Relaxed structures: CoNiCu3

In CoNiCu3, every Co atom was replaced by Ru, Rh or Pt. Each began in the structure of CoNiCu3, and the atoms and the lattice relaxed within its symmetry.

NiRuCu3 (Imm2), relaxed in PBEsol:
{"group": "Imm2", "cell": {"a": 2.518, "b": 3.623, "c": 12.726}, "sites": [["Cu", "2a", 0, 0, 0.0029], ["Cu", "2a", 0, 0, 0.4031], ["Cu", "2a", 0, 0, 0.5977], ["Ni", "2a", 0, 0, 0.2001], ["Ru", "2a", 0, 0, 0.7962]]}

NiRhCu3 (Imm2), relaxed in PBEsol:
{"group": "Imm2", "cell": {"a": 2.559, "b": 3.561, "c": 12.772}, "sites": [["Cu", "2a", 0, 0, 0.0027], ["Cu", "2a", 0, 0, 0.4037], ["Cu", "2a", 0, 0, 0.5985], ["Ni", "2a", 0, 0, 0.1977], ["Rh", "2a", 0, 0, 0.7973]]}

NiPtCu3 (Imm2), relaxed in r2SCAN:
{"group": "Imm2", "cell": {"a": 2.626, "b": 3.574, "c": 12.901}, "sites": [["Cu", "2a", 0, 0, 0.0033], ["Cu", "2a", 0, 0, 0.4055], ["Cu", "2a", 0, 0, 0.5985], ["Ni", "2a", 0, 0, 0.1939], ["Pt", "2a", 0, 0, 0.7988]]}

NiPtCu3 (Imm2), relaxed in PBEsol:
{"group": "Imm2", "cell": {"a": 2.614, "b": 3.561, "c": 12.851}, "sites": [["Cu", "2a", 0, 0, 0.0032], ["Cu", "2a", 0, 0, 0.4053], ["Cu", "2a", 0, 0, 0.5985], ["Ni", "2a", 0, 0, 0.1943], ["Pt", "2a", 0, 0, 0.7987]]}

NiRhCu3 (Imm2), held on the lattice of CoNiCu3, relaxed in r2SCAN:
{"group": "Imm2", "cell": {"a": 2.498, "b": 3.539, "c": 12.639}, "sites": [["Cu", "2a", 0, 0, 0.003], ["Cu", "2a", 0, 0, 0.4046], ["Cu", "2a", 0, 0, 0.5982], ["Ni", "2a", 0, 0, 0.1967], ["Rh", "2a", 0, 0, 0.7975]]}

NiRhCu3 (Imm2), held on the lattice of CoNiCu3, relaxed in PBEsol:
{"group": "Imm2", "cell": {"a": 2.48, "b": 3.522, "c": 12.514}, "sites": [["Cu", "2a", 0, 0, 0.0029], ["Cu", "2a", 0, 0, 0.4044], ["Cu", "2a", 0, 0, 0.5982], ["Ni", "2a", 0, 0, 0.1968], ["Rh", "2a", 0, 0, 0.7977]]}
